Monoclinic Ti2Sn3S10 from first principles

The starting structure is that of SnS2 (P-3m1), with 2/5 of the Sn replaced by Ti in one ordered arrangement.

How was it computed?
We optimised the atoms and lattice with plane-wave PBE+D3(BJ) in GPAW, keeping the symmetry. For comparison we relaxed it with the machine-learned potential MACE-MPA-0+D3(BJ).

Computing times, on virtual CPUs of a shared server
Method | k-points | One run
PBE+D3(BJ) (GPAW) | 7×3×7 | 7 min on 8 CPUs
MACE-MPA-0+D3(BJ) | n/a | under 1 s on 1 CPU
One run is the wall time to compute the 15-atom cell from scratch, at fixed geometry with those k-points, plus any analysis of its bands, orbitals and charges, which differs between methods.

The formation energy's elemental references include the S8 molecule.

Where are the atoms?
The crystal is monoclinic (C2/m). Its primitive cell in extended XYZ format, in Å:
15
Lattice="0 3.5577 0 -2.0916 0 8.2653 10.7662 -1.7788 -0.3602" pbc="T T T"
S 6.958 0 7.248
S 7.152 0 3.838
S -1.148 0 5.855
S 9.823 1.779 2.051
S 1.522 1.779 4.067
S 1.716 1.779 0.657
S 4.074 0 2.492
S 2.29 0 7.023
S 6.385 1.779 0.882
S 4.601 1.779 5.413
Ti 3.076 0 4.597
Ti 5.599 1.779 3.309
Sn 0 0 0
Sn 0.571 1.779 6.515
Sn 8.104 0 1.39

What is known of its stability?
At 0 K, MACE-MPA-0+D3(BJ) finds no imaginary vibration in a supercell of 30 atoms.

What does the calculation predict?
Band gap (eV): PBE+D3(BJ) gives 0.50
Formation energy (eV/atom): PBE+D3(BJ) gives −0.869, MACE-MPA-0+D3(BJ) gives −0.860
Volume per atom (Å³): PBE+D3(BJ) gives 20.93, MACE-MPA-0+D3(BJ) gives 20.64
Bulk modulus (GPa): MACE-MPA-0+D3(BJ) gives 48

In PBE+D3(BJ) the gap is indirect; the valence edge is mainly S p; the conduction edge is mainly Ti d and S p.